Relaxed structures: MnFe3

Biaxial strain was applied to MnFe3 in the (11-20) plane. Positive strain is tensile. Indices refer to the conventional cell of the ordered crystal (R-3m). On the cubic axes of the simpler crystal in which Mn and Fe aren't told apart, (11-20) is of the type {110}. The atoms and the rest of the lattice relaxed, so that the only stress is the imposed one.

MnFe3 (R-3m), spin-polarized, relaxed in PBEsol (GPAW):
{"group": "R-3m", "cell": {"a": 7.922, "c": 2.4}, "sites": [["Fe", "9d", 0, 0.5, 0.5], ["Mn", "3b", 0, 0, 0.5]]}

MnFe3 (R-3m), -1% biaxial strain in the (11-20) plane, spin-polarized, relaxed in PBEsol (GPAW):
{"group": "C2/m", "cell": {"a": 4.797, "b": 7.98, "c": 2.376, "beta": 109.28}, "sites": [["Fe", "2d", 0, 0.5, 0.5], ["Fe", "4e", 0.25, 0.25, 0], ["Mn", "2c", 0, 0, 0.5]]}

MnFe3 (R-3m), -0.5% biaxial strain in the (11-20) plane, spin-polarized, relaxed in PBEsol (GPAW):
{"group": "C2/m", "cell": {"a": 4.821, "b": 7.951, "c": 2.388, "beta": 109.28}, "sites": [["Fe", "2d", 0, 0.5, 0.5], ["Fe", "4e", 0.25, 0.25, 0], ["Mn", "2c", 0, 0, 0.5]]}

MnFe3 (R-3m), +0.5% biaxial strain in the (11-20) plane, spin-polarized, relaxed in PBEsol (GPAW):
{"group": "C2/m", "cell": {"a": 4.87, "b": 7.893, "c": 2.412, "beta": 109.28}, "sites": [["Fe", "2d", 0, 0.5, 0.5], ["Fe", "4e", 0.25, 0.25, 0], ["Mn", "2c", 0, 0, 0.5]]}

MnFe3 (R-3m), +1% biaxial strain in the (11-20) plane, spin-polarized, relaxed in PBEsol (GPAW):
{"group": "C2/m", "cell": {"a": 4.894, "b": 7.863, "c": 2.424, "beta": 109.28}, "sites": [["Fe", "2d", 0, 0.5, 0.5], ["Fe", "4e", 0.25, 0.25, 0], ["Mn", "2c", 0, 0, 0.5]]}

MnFe3 (R-3m), +1% biaxial strain in the (11-20) plane, other dimensions held, spin-polarized, relaxed in PBEsol (GPAW):
{"group": "C2/m", "cell": {"a": 4.894, "b": 7.922, "c": 2.424, "beta": 109.28}, "sites": [["Fe", "2d", 0, 0.5, 0.5], ["Fe", "4e", 0.25, 0.25, 0], ["Mn", "2c", 0, 0, 0.5]]}
